Relaxed structures: AlB2

Films of AlB2 with (11-20) faces were cut to different thicknesses. Each has the bulk's composition, and bare surfaces. The in-plane lattice was held at the bulk's, and all atoms relaxed.

The (11-20) surface of AlB2 (P6/mmm), 4.5 Å film, relaxed in r2SCAN (VASP):
9
Lattice="3.2559 0 0 0 5.1868 0 0 0 16.001" pbc="T T F"
Al 0 2.593 6.345
B 1.628 0.825 6.539
B 1.628 4.362 6.539
Al 0 0 8
B 1.628 1.748 8
B 1.628 3.439 8
B 1.628 0.825 9.462
B 1.628 4.362 9.462
Al 0 2.593 9.656

The (11-20) surface of AlB2 (P6/mmm), 4.5 Å film, relaxed in PBEsol (Quantum ESPRESSO):
9
Lattice="3.2525 0 0 0 5.1948 0 0 0 16.001" pbc="T T F"
Al 0 2.597 6.346
B 1.626 0.828 6.539
B 1.626 4.367 6.539
Al 0 0 8
B 1.626 1.751 8
B 1.626 3.443 8
B 1.626 0.828 9.462
B 1.626 4.367 9.462
Al 0 2.597 9.655

The (11-20) surface of AlB2 (P6/mmm), 4.5 Å film, relaxed in vdW-DF3-opt2 (Quantum ESPRESSO):
9
Lattice="3.2759 0 0 0 5.2072 0 0 0 16.001" pbc="T T F"
Al 0 2.604 6.295
B 1.638 0.827 6.545
B 1.638 4.38 6.545
Al 0 0 8
B 1.638 1.759 8
B 1.638 3.448 8
B 1.638 0.827 9.456
B 1.638 4.38 9.456
Al 0 2.604 9.706

The (11-20) surface of AlB2 (P6/mmm), 6.0 Å film, relaxed in r2SCAN (VASP):
12
Lattice="3.2559 0 0 0 5.1868 0 0 0 17.5015" pbc="T T F"
Al 0 2.593 6.313
B 1.628 0.829 6.541
B 1.628 4.358 6.541
Al 0 0 7.918
B 1.628 1.747 8.003
B 1.628 3.44 8.003
B 1.628 0.846 9.498
B 1.628 4.34 9.498
Al 0 2.593 9.583
B 1.628 1.765 10.96
B 1.628 3.422 10.96
Al 0 0 11.189

The (11-20) surface of AlB2 (P6/mmm), 6.0 Å film, relaxed in PBEsol (Quantum ESPRESSO):
12
Lattice="3.2525 0 0 0 5.1948 0 0 0 17.5015" pbc="T T F"
Al 0 2.597 6.324
B 1.626 0.829 6.544
B 1.626 4.365 6.544
Al 0 0 7.934
B 1.626 1.75 8.003
B 1.626 3.445 8.003
B 1.626 0.848 9.498
B 1.626 4.347 9.498
Al 0 2.597 9.567
B 1.626 1.768 10.958
B 1.626 3.427 10.958
Al 0 0 11.177

The (11-20) surface of AlB2 (P6/mmm), 6.0 Å film, relaxed in vdW-DF3-opt2 (Quantum ESPRESSO):
12
Lattice="3.2759 0 0 0 5.2072 0 0 0 17.5015" pbc="T T F"
Al 0 2.604 6.238
B 1.638 0.828 6.55
B 1.638 4.379 6.55
Al 0 0 7.932
B 1.638 1.757 8.002
B 1.638 3.45 8.002
B 1.638 0.847 9.5
B 1.638 4.36 9.5
Al 0 2.604 9.569
B 1.638 1.775 10.951
B 1.638 3.432 10.951
Al 0 0 11.264

The (11-20) surface of AlB2 (P6/mmm), 7.5 Å film, relaxed in r2SCAN (VASP):
15
Lattice="3.2559 0 0 0 5.1868 0 0 0 19.002" pbc="T T F"
Al 0 2.593 6.311
B 1.628 0.823 6.536
B 1.628 4.364 6.536
Al 0 0 7.877
B 1.628 1.74 8.002
B 1.628 3.447 8.002
B 1.628 0.85 9.501
Al 0 2.593 9.501
B 1.628 4.337 9.501
B 1.628 1.74 11
B 1.628 3.447 11
Al 0 0 11.125
B 1.628 0.823 12.466
B 1.628 4.364 12.466
Al 0 2.593 12.691

The (11-20) surface of AlB2 (P6/mmm), 7.5 Å film, relaxed in PBEsol (Quantum ESPRESSO):
15
Lattice="3.2525 0 0 0 5.1948 0 0 0 19.002" pbc="T T F"
Al 0 2.597 6.308
B 1.626 0.827 6.534
B 1.626 4.368 6.534
Al 0 0 7.888
B 1.626 1.743 8.001
B 1.626 3.452 8.001
B 1.626 0.852 9.501
Al 0 2.597 9.501
B 1.626 4.343 9.501
B 1.626 1.743 11.001
B 1.626 3.452 11.001
Al 0 0 11.114
B 1.626 0.827 12.468
B 1.626 4.368 12.468
Al 0 2.597 12.694

The (11-20) surface of AlB2 (P6/mmm), 7.5 Å film, relaxed in vdW-DF3-opt2 (Quantum ESPRESSO):
15
Lattice="3.2759 0 0 0 5.2072 0 0 0 19.002" pbc="T T F"
Al 0 2.604 6.252
B 1.638 0.825 6.539
B 1.638 4.383 6.539
Al 0 0 7.879
B 1.638 1.75 8.001
B 1.638 3.458 8.001
B 1.638 0.852 9.501
Al 0 2.604 9.501
B 1.638 4.355 9.501
B 1.638 1.75 11.001
B 1.638 3.458 11.001
Al 0 0 11.122
B 1.638 0.825 12.462
B 1.638 4.383 12.462
Al 0 2.604 12.75

The (11-20) surface of AlB2 (P6/mmm), 9.0 Å film, relaxed in r2SCAN (VASP):
18
Lattice="3.2559 0 0 0 5.1868 0 0 0 20.5025" pbc="T T F"
Al 0 2.593 6.293
B 1.628 0.829 6.531
B 1.628 4.358 6.531
Al 0 0 7.846
B 1.628 1.739 7.999
B 1.628 3.448 7.999
B 1.628 0.859 9.501
Al 0 2.593 9.491
B 1.628 4.327 9.501
Al 0 0 11.011
B 1.628 1.734 11.001
B 1.628 3.453 11.001
B 1.628 0.854 12.504
B 1.628 4.333 12.504
Al 0 2.593 12.657
B 1.628 1.764 13.972
B 1.628 3.423 13.972
Al 0 0 14.21

The (11-20) surface of AlB2 (P6/mmm), 9.0 Å film, relaxed in vdW-DF3-opt2 (Quantum ESPRESSO):
18
Lattice="3.2759 0 0 0 5.2072 0 0 0 20.5025" pbc="T T F"
Al 0 2.604 6.213
B 1.638 0.829 6.529
B 1.638 4.378 6.529
Al 0 0 7.851
B 1.638 1.748 7.995
B 1.638 3.459 7.995
B 1.638 0.861 9.501
Al 0 2.604 9.472
B 1.638 4.346 9.501
Al 0 0 11.031
B 1.638 1.743 11.001
B 1.638 3.464 11.001
B 1.638 0.855 12.507
B 1.638 4.352 12.507
Al 0 2.604 12.651
B 1.638 1.775 13.973
B 1.638 3.432 13.973
Al 0 0 14.29
